Monoclinic MnFe2Ni3 from first principles

The starting structure is that of NiFe (P4/mmm), with 1/3 of the Fe replaced by Mn in one ordered arrangement.

How was it computed?
Structure relaxed by PBEsol in the program Quantum ESPRESSO. Relaxed separately: the machine-learned potential PET-OMat-S.

Computing times, on virtual CPUs of a shared server
Method | k-points | One run
PBEsol (Quantum ESPRESSO) | 8×14×6 | 4.9 min on 16 CPUs
PET-OMat-S | n/a | under 1 s on 1 CPU
One run is the wall time to compute the 6-atom cell from scratch, at fixed geometry with those k-points, plus any analysis of its bands, orbitals and charges, which differs between methods.

The density of states is a broadened average over interpolated bands, and can be 20% or more from the value at the Fermi level itself. The formation energy's elemental references include antiferromagnetic fcc Mn. The spins were started parallel, and another order may lie lower.

Where are the atoms?
The crystal is monoclinic, P2/m (No. 10), with a = 4.318 Å, b = 2.464 Å, c = 6.085 Å, β = 90.6°. Its sites are Mn 1c (0, 0, 1/2); Fe 2m (0.661, 0, 0.164); Ni 2n (0.163, 1/2, 0.167), 1h (1/2, 1/2, 1/2).

What does the calculation predict?
Property | PBEsol | PET-OMat-S
Formation energy (eV/atom) | −0.014 | −0.037
Spin moment per atom (μB) | 1.49 | n/a
Volume per atom (Å³) | 10.79 | 11.41
Bulk modulus (GPa) | n/a | 119
Density of states at E_F (states/eV per atom) | 0.95 | n/a

It has no band gap in PBEsol, and the states at the Fermi level are mainly Mn d, Ni d and Fe d. The force field MEAM disagrees on the bulk modulus, giving 172 GPa.

What is known of its stability?
At 0 K, PET-OMat-S finds no imaginary vibration in a supercell of 48 atoms.